Relaxed structures: TiSn3S4Te4

In TiSn3S4Te4, a fraction x of the Te atoms was replaced by Se. Every composition used one cell of 12 atoms with 4 of these sites, and the atoms and the lattice relaxed.

TiSn3S4Te4 (R3m), relaxed in PBEsol (GPAW) (doubtful):
{"group": "R3m", "cell": {"a": 7.801, "c": 18.59}, "sites": [["S", "3a", 0, 0, 0.6165], ["S", "9b", 0.0268, 0.5134, 0.1214], ["Sn", "9b", 0.1753, 0.3506, 0.2056], ["Te", "3a", 0, 0, 0.0907], ["Te", "9b", 0.0061, 0.503, 0.6387], ["Ti", "3a", 0, 0, 0.3955]]}
